Relaxed structures: HgZn3S4

One point defect at a time was put into HgZn3S4: S vacancy (site 4 of 8); Hg-on-Zn antisite (site 2 of 6); Zn-on-Hg antisite (site 1 of 2). The perfect cell has 48 atoms. Its lattice was held, and the atoms relaxed.

HgZn3S4 (R3m), relaxed in HSE06:
{"group": "R3m", "cell": {"a": 3.911, "c": 77.373}, "sites": [["Hg", "3a", 0, 0, 0.0016], ["Hg", "3a", 0, 0, 0.6215], ["S", "3a", 0, 0, 0.0956], ["S", "3a", 0, 0, 0.2156], ["S", "3a", 0, 0, 0.3491], ["S", "3a", 0, 0, 0.4689], ["S", "3a", 0, 0, 0.5889], ["S", "3a", 0, 0, 0.7222], ["S", "3a", 0, 0, 0.8423], ["S", "3a", 0, 0, 0.9692], ["Zn", "3a", 0, 0, 0.1259], ["Zn", "3a", 0, 0, 0.2459], ["Zn", "3a", 0, 0, 0.3793], ["Zn", "3a", 0, 0, 0.4992], ["Zn", "3a", 0, 0, 0.7525], ["Zn", "3a", 0, 0, 0.8725]]}

A neutral S vacancy (site 4 of 8) in HgZn3S4 (R3m), 48-atom cell, relaxed in HSE06:
47
Lattice="-5.8663 -3.3869 0 -5.8663 3.3869 0 -1.9554 -1.129 -25.791" pbc="T T T"
S -9.701 -1.085 -23.356
S -5.807 -1.092 -23.381
S -7.76 2.291 -23.381
Hg -7.743 -2.235 -22.225
Hg -3.852 -2.202 -22.225
Hg -5.797 1.169 -22.244
S -7.689 -2.209 -19.697
S -3.802 -2.168 -19.697
S -5.76 1.19 -19.713
Zn -7.728 0.054 -18.963
Zn -11.581 0.044 -18.907
Zn -3.797 0.109 -18.907
S -7.71 0.065 -16.621
S -11.532 0.038 -16.546
S -3.778 0.154 -16.546
Zn -5.738 -1.047 -15.945
Zn -7.687 2.328 -15.945
Zn -9.557 -1.002 -15.425
S -5.876 -1.217 -13.606
S -2.036 -1.093 -13.606
Zn -8.09 -2.04 -13.06
Zn -9.722 0.787 -13.06
Zn -6.302 0.877 -12.751
S -7.953 -2.275 -10.663
S -9.857 1.024 -10.663
S -5.961 1.075 -10.51
Zn -5.979 -3.392 -9.862
Zn -3.972 -0.095 -9.862
Zn -7.956 -0.078 -9.766
S -5.944 -3.418 -7.499
S -3.977 -0.052 -7.499
S -7.896 -0.043 -7.44
Zn -9.86 -1.177 -6.704
Zn -5.925 -1.173 -6.692
Zn -2.023 -1.158 -6.692
S -9.825 -1.156 -4.351
S -5.904 -1.154 -4.343
S -1.996 -1.149 -4.343
Zn -7.862 -2.276 -3.57
Zn -9.813 1.103 -3.57
Zn -5.907 1.106 -3.565
S -7.827 -2.25 -1.227
S -9.772 1.12 -1.227
S -5.875 1.124 -1.224
Hg -5.871 -3.386 -0.11
Hg -7.823 0 -0.074
Hg -3.912 -0.005 -0.11

A neutral S vacancy (site 4 of 8) in HgZn3S4 (R3m), 48-atom cell, relaxed in PBEsol:
47
Lattice="-5.7877 -3.3415 0 -5.7877 3.3415 0 -1.9292 -1.1138 -25.5761" pbc="T T T"
S -5.729 -1.079 -23.197
S -7.657 2.261 -23.197
S -9.57 -1.07 -23.149
Hg -7.632 -2.21 -21.996
Hg -3.801 -2.163 -21.996
Hg -5.728 1.149 -22.019
S -7.579 -2.181 -19.49
S -3.749 -2.132 -19.49
S -5.684 1.174 -19.509
Zn -7.625 0.053 -18.767
Zn -11.42 0.042 -18.708
Zn -3.745 0.114 -18.708
S -7.61 0.062 -16.451
S -11.358 0.034 -16.372
S -3.72 0.171 -16.372
Zn -5.654 -1.028 -15.791
Zn -7.575 2.3 -15.791
Zn -9.42 -0.984 -15.23
S -5.801 -1.219 -13.484
S -2.027 -1.073 -13.484
Zn -8.018 -1.985 -12.972
Zn -9.586 0.732 -12.972
Zn -6.23 0.858 -12.642
S -7.852 -2.243 -10.6
S -9.727 1.004 -10.6
S -5.88 1.06 -10.425
Zn -5.904 -3.342 -9.801
Zn -3.917 -0.101 -9.801
Zn -7.851 -0.078 -9.701
S -5.865 -3.37 -7.464
S -3.922 -0.053 -7.464
S -7.789 -0.042 -7.4
Zn -9.73 -1.162 -6.677
Zn -5.844 -1.156 -6.661
Zn -1.994 -1.141 -6.661
S -9.694 -1.141 -4.349
S -5.823 -1.138 -4.337
S -1.968 -1.132 -4.337
Zn -7.757 -2.243 -3.571
Zn -9.679 1.087 -3.571
Zn -5.828 1.09 -3.565
S -7.721 -2.21 -1.258
S -9.633 1.101 -1.258
S -5.801 1.106 -1.254
Hg -5.792 -3.339 -0.114
Hg -3.858 -0.005 -0.114
Hg -7.716 0.001 -0.046

A neutral S vacancy (site 4 of 8) in HgZn3S4 (R3m), 48-atom cell, relaxed in r2SCAN:
47
Lattice="-5.8225 -3.3616 0 -5.8225 3.3616 0 -1.9408 -1.1205 -25.7885" pbc="T T T"
S -5.761 -1.084 -23.393
S -7.701 2.276 -23.393
S -9.625 -1.075 -23.346
Hg -7.675 -2.221 -22.17
Hg -3.821 -2.175 -22.17
Hg -5.759 1.157 -22.194
S -5.715 1.183 -19.663
S -7.624 -2.192 -19.644
S -3.77 -2.145 -19.644
Zn -11.487 0.043 -18.855
Zn -7.668 0.055 -18.913
Zn -3.765 0.115 -18.855
S -7.654 0.063 -16.587
S -11.433 0.036 -16.509
S -3.744 0.166 -16.509
Zn -5.69 -1.035 -15.92
Zn -7.623 2.313 -15.92
Zn -9.477 -0.989 -15.347
S -5.834 -1.212 -13.596
S -2.026 -1.085 -13.596
Zn -8.053 -2.007 -13.068
Zn -9.647 0.753 -13.068
Zn -6.263 0.866 -12.74
S -7.897 -2.256 -10.682
S -9.784 1.012 -10.682
S -5.915 1.067 -10.517
Zn -5.937 -3.363 -9.876
Zn -3.94 -0.098 -9.876
Zn -7.898 -0.078 -9.777
S -5.9 -3.391 -7.529
S -3.946 -0.053 -7.529
S -7.837 -0.042 -7.467
Zn -9.788 -1.169 -6.733
Zn -5.879 -1.164 -6.718
Zn -2.006 -1.148 -6.718
S -9.754 -1.149 -4.395
S -5.86 -1.146 -4.384
S -1.981 -1.14 -4.384
Zn -7.805 -2.258 -3.609
Zn -9.74 1.093 -3.609
Zn -5.865 1.096 -3.603
S -7.774 -2.228 -1.285
S -9.698 1.105 -1.285
S -5.843 1.109 -1.282
Hg -5.834 -3.364 -0.119
Hg -7.771 -0.004 -0.051
Hg -3.89 -0.009 -0.119

A neutral Hg-on-Zn antisite (site 2 of 6) in HgZn3S4 (R3m), 48-atom cell, relaxed in HSE06:
48
Lattice="-5.8663 -3.3869 0 -5.8663 3.3869 0 -1.9554 -1.129 -25.791" pbc="T T T"
S -9.777 -1.129 -23.459
S -5.867 -1.129 -23.417
S -1.955 -1.13 -23.417
Hg -7.836 -2.25 -22.33
Hg -9.778 1.112 -22.33
Hg -5.851 1.138 -22.329
S -7.838 -2.248 -19.815
S -9.777 1.11 -19.815
S -5.85 1.139 -19.815
Zn -5.885 -3.376 -19.083
Zn -7.802 0.011 -19.083
Zn -3.911 -0.022 -19.083
S -5.991 -3.315 -16.749
S -3.911 -0.144 -16.749
S -7.697 0.072 -16.749
Hg -9.777 -1.129 -15.936
Zn -5.866 -1.129 -15.917
Zn -1.955 -1.129 -15.917
S -5.866 -1.129 -13.571
S -1.955 -1.129 -13.571
S -9.777 -1.129 -13.416
Zn -7.801 -2.27 -12.782
Zn -3.911 -2.234 -12.782
Zn -5.887 1.117 -12.782
S -7.812 -2.263 -10.444
S -3.911 -2.247 -10.444
S -5.875 1.124 -10.444
Zn -11.728 -0.003 -9.703
Zn -7.827 -0.003 -9.704
Zn -3.911 0.006 -9.703
S -11.731 -0.001 -7.366
S -7.824 -0.001 -7.368
S -3.911 0.002 -7.366
Zn -9.777 -1.129 -6.622
Zn -5.867 -1.129 -6.627
Zn -1.956 -1.13 -6.627
S -9.775 -1.128 -4.286
S -5.869 -1.128 -4.29
S -7.822 2.255 -4.29
Zn -7.821 -2.262 -3.555
Zn -3.914 -2.256 -3.555
Zn -5.864 1.13 -3.555
S -7.822 -2.271 -1.227
S -3.922 -2.251 -1.227
S -5.856 1.135 -1.227
Hg -7.822 0 -0.181
Hg -5.866 -3.387 -0.123
Hg -3.911 0 -0.123

A neutral Hg-on-Zn antisite (site 2 of 6) in HgZn3S4 (R3m), 48-atom cell, relaxed in PBEsol:
48
Lattice="-5.7877 -3.3415 0 -5.7877 3.3415 0 -1.9292 -1.1138 -25.5761" pbc="T T T"
S -9.646 -1.114 -23.297
S -5.788 -1.114 -23.219
S -1.929 -1.114 -23.219
Hg -7.744 -2.212 -22.112
Hg -9.646 1.082 -22.112
Hg -5.76 1.13 -22.111
S -7.735 -2.217 -19.622
S -9.646 1.093 -19.622
S -5.77 1.124 -19.622
Zn -5.807 -3.33 -18.902
Zn -7.698 0.011 -18.902
Zn -3.858 -0.022 -18.902
S -5.921 -3.265 -16.596
S -3.858 -0.154 -16.596
S -7.584 0.077 -16.596
Hg -9.646 -1.114 -15.786
Zn -5.788 -1.114 -15.764
Zn -1.929 -1.114 -15.764
S -5.788 -1.114 -13.449
S -1.929 -1.114 -13.449
S -9.646 -1.114 -13.284
Zn -7.695 -2.241 -12.668
Zn -3.859 -2.202 -12.668
Zn -5.81 1.101 -12.668
S -7.707 -2.234 -10.358
S -3.859 -2.216 -10.358
S -5.797 1.108 -10.358
Zn -11.569 -0.004 -9.626
Zn -7.723 -0.004 -9.629
Zn -3.858 0.007 -9.626
S -11.573 -0.001 -7.317
S -7.719 -0.001 -7.32
S -3.858 0.003 -7.317
Zn -9.645 -1.113 -6.583
Zn -5.789 -1.113 -6.589
Zn -7.717 2.226 -6.589
S -9.642 -1.112 -4.274
S -5.791 -1.112 -4.279
S -7.717 2.223 -4.279
Zn -7.716 -2.234 -3.553
Zn -3.863 -2.224 -3.553
Zn -5.784 1.116 -3.553
S -7.716 -2.254 -1.257
S -3.881 -2.214 -1.257
S -5.766 1.126 -1.257
Hg -7.717 0 -0.211
Hg -5.787 -3.342 -0.103
Hg -3.858 0.001 -0.103

A neutral Hg-on-Zn antisite (site 2 of 6) in HgZn3S4 (R3m), 48-atom cell, relaxed in r2SCAN:
48
Lattice="-5.8225 -3.3616 0 -5.8225 3.3616 0 -1.9408 -1.1205 -25.7885" pbc="T T T"
S -9.704 -1.121 -23.614
S -5.822 -1.12 -23.349
S -1.941 -1.121 -23.349
Hg -7.86 -2.185 -22.289
Hg -9.704 1.008 -22.289
Hg -5.725 1.177 -22.288
S -7.785 -2.229 -19.776
S -9.704 1.096 -19.776
S -5.801 1.133 -19.776
Zn -5.844 -3.349 -19.049
Zn -7.743 0.012 -19.049
Zn -3.882 -0.024 -19.049
S -5.963 -3.281 -16.731
S -3.882 -0.162 -16.731
S -7.623 0.081 -16.731
Hg -9.704 -1.121 -15.917
Zn -5.823 -1.12 -15.888
Zn -1.941 -1.121 -15.888
S -5.823 -1.12 -13.558
S -1.941 -1.121 -13.558
S -9.704 -1.12 -13.393
Zn -7.742 -2.254 -12.769
Zn -3.882 -2.216 -12.769
Zn -5.843 1.108 -12.769
S -7.753 -2.248 -10.445
S -3.883 -2.229 -10.445
S -5.832 1.115 -10.445
Zn -11.639 -0.003 -9.703
Zn -7.769 -0.004 -9.71
Zn -3.882 0.007 -9.703
S -11.643 -0.001 -7.38
S -7.766 -0.001 -7.39
S -3.882 0.003 -7.38
Zn -9.701 -1.118 -6.639
Zn -5.826 -1.118 -6.645
Zn -7.763 2.237 -6.645
S -9.691 -1.113 -4.318
S -5.836 -1.113 -4.322
S -7.763 2.225 -4.322
Zn -7.763 -2.264 -3.586
Zn -3.901 -2.229 -3.586
Zn -5.804 1.131 -3.586
S -7.763 -2.335 -1.276
S -3.962 -2.194 -1.276
S -5.743 1.167 -1.276
Hg -7.764 0 -0.446
Hg -5.822 -3.362 -0.011
Hg -3.882 0 -0.011

A neutral Zn-on-Hg antisite (site 1 of 2) in HgZn3S4 (R3m), 48-atom cell, relaxed in HSE06:
48
Lattice="-5.8663 -3.3869 0 -5.8663 3.3869 0 -1.9554 -1.129 -25.791" pbc="T T T"
S -1.956 -1.129 -23.641
S -9.777 -1.129 -23.4
S -5.866 -1.129 -23.4
Hg -7.821 -2.329 -22.366
Hg -3.85 -2.223 -22.366
Hg -5.928 1.165 -22.366
S -7.822 -2.268 -19.831
S -3.902 -2.253 -19.831
S -5.875 1.134 -19.831
Zn -5.863 -3.385 -19.072
Zn -7.822 -0.003 -19.072
Zn -3.914 0.002 -19.072
S -5.864 -3.386 -16.714
S -7.822 -0.002 -16.714
S -3.913 0.001 -16.714
Zn -1.956 -1.129 -15.954
Zn -9.777 -1.129 -15.948
Zn -5.866 -1.129 -15.948
S -9.777 -1.129 -13.594
S -5.866 -1.129 -13.594
S -1.956 -1.129 -13.597
Zn -7.821 -2.259 -12.831
Zn -3.911 -2.258 -12.831
Zn -5.867 1.13 -12.831
S -7.821 -2.259 -10.476
S -3.912 -2.258 -10.476
S -5.867 1.13 -10.476
Zn -5.866 -3.387 -9.708
Zn -7.822 0 -9.714
Zn -3.911 0 -9.714
S -5.866 -3.387 -7.351
S -7.822 0 -7.36
S -3.911 0 -7.36
Zn -9.774 -1.131 -6.592
Zn -5.866 -1.125 -6.592
Zn -1.959 -1.131 -6.593
S -9.766 -1.136 -4.237
S -5.866 -1.116 -4.237
S -1.967 -1.136 -4.237
Zn -7.808 -2.266 -3.478
Zn -3.925 -2.266 -3.478
Zn -5.866 1.145 -3.478
S -7.72 -2.317 -1.13
S -4.012 -2.316 -1.13
S -5.866 1.246 -1.13
Zn -5.866 -3.387 -0.241
Hg -7.822 0 -0.125
Hg -3.911 0 -0.125

A neutral Zn-on-Hg antisite (site 1 of 2) in HgZn3S4 (R3m), 48-atom cell, relaxed in PBEsol:
48
Lattice="-5.7877 -3.3415 0 -5.7877 3.3415 0 -1.9292 -1.1138 -25.5761" pbc="T T T"
S -1.929 -1.114 -23.493
S -9.646 -1.114 -23.202
S -5.788 -1.114 -23.202
Hg -7.717 -2.319 -22.151
Hg -3.779 -2.182 -22.151
Hg -5.867 1.16 -22.151
S -7.717 -2.239 -19.64
S -3.849 -2.222 -19.64
S -5.797 1.12 -19.64
Zn -5.784 -3.339 -18.89
Zn -7.717 -0.005 -18.89
Zn -3.862 0.002 -18.89
S -5.785 -3.34 -16.559
S -7.717 -0.003 -16.559
S -3.861 0.002 -16.559
Zn -9.646 -1.114 -15.8
Zn -5.788 -1.114 -15.8
Zn -1.929 -1.114 -15.807
S -9.646 -1.114 -13.473
S -5.788 -1.113 -13.473
S -1.93 -1.114 -13.478
Zn -7.716 -2.229 -12.719
Zn -3.858 -2.228 -12.719
Zn -5.788 1.115 -12.719
S -7.716 -2.229 -10.391
S -3.859 -2.228 -10.391
S -5.788 1.115 -10.391
Zn -5.788 -3.341 -9.63
Zn -7.717 0 -9.637
Zn -3.859 0 -9.637
S -5.788 -3.342 -7.301
S -7.717 0 -7.31
S -3.859 0 -7.31
Zn -9.643 -1.116 -6.55
Zn -5.788 -1.11 -6.55
Zn -1.933 -1.116 -6.551
S -9.635 -1.12 -4.223
S -5.788 -1.101 -4.223
S -1.94 -1.12 -4.223
Zn -7.705 -2.234 -3.47
Zn -3.87 -2.234 -3.47
Zn -5.788 1.127 -3.47
S -7.617 -2.285 -1.153
S -3.958 -2.285 -1.153
S -5.788 1.229 -1.153
Zn -5.788 -3.342 -0.273
Hg -7.717 0 -0.11
Hg -3.858 0 -0.11

A neutral Zn-on-Hg antisite (site 1 of 2) in HgZn3S4 (R3m), 48-atom cell, relaxed in r2SCAN:
48
Lattice="-5.8225 -3.3616 0 -5.8225 3.3616 0 -1.9408 -1.1205 -25.7885" pbc="T T T"
S -1.941 -1.121 -23.713
S -9.704 -1.121 -23.387
S -5.822 -1.12 -23.387
Hg -7.763 -2.347 -22.328
Hg -3.79 -2.188 -22.328
Hg -5.914 1.174 -22.328
S -7.763 -2.253 -19.792
S -3.872 -2.235 -19.792
S -5.832 1.126 -19.792
Zn -5.819 -3.36 -19.035
Zn -7.763 -0.004 -19.035
Zn -3.885 0.002 -19.035
S -5.82 -3.36 -16.691
S -7.763 -0.003 -16.692
S -3.884 0.002 -16.692
Zn -9.704 -1.121 -15.923
Zn -5.823 -1.12 -15.923
Zn -1.941 -1.121 -15.931
S -9.704 -1.121 -13.584
S -5.823 -1.12 -13.584
S -1.941 -1.121 -13.589
Zn -7.763 -2.242 -12.82
Zn -3.881 -2.241 -12.82
Zn -5.823 1.122 -12.82
S -7.763 -2.242 -10.48
S -3.882 -2.241 -10.48
S -5.823 1.122 -10.48
Zn -5.822 -3.362 -9.71
Zn -7.763 0 -9.716
Zn -3.882 0 -9.716
S -5.822 -3.362 -7.368
S -7.763 0 -7.377
S -3.882 0 -7.377
Zn -9.701 -1.122 -6.608
Zn -5.823 -1.117 -6.608
Zn -1.944 -1.122 -6.608
S -9.695 -1.126 -4.267
S -5.823 -1.109 -4.267
S -1.951 -1.126 -4.268
Zn -7.753 -2.247 -3.506
Zn -3.892 -2.247 -3.506
Zn -5.823 1.132 -3.506
S -7.665 -2.298 -1.175
S -3.98 -2.298 -1.175
S -5.823 1.234 -1.175
Zn -5.822 -3.362 -0.307
Hg -7.763 0 -0.1
Hg -3.882 0 -0.1
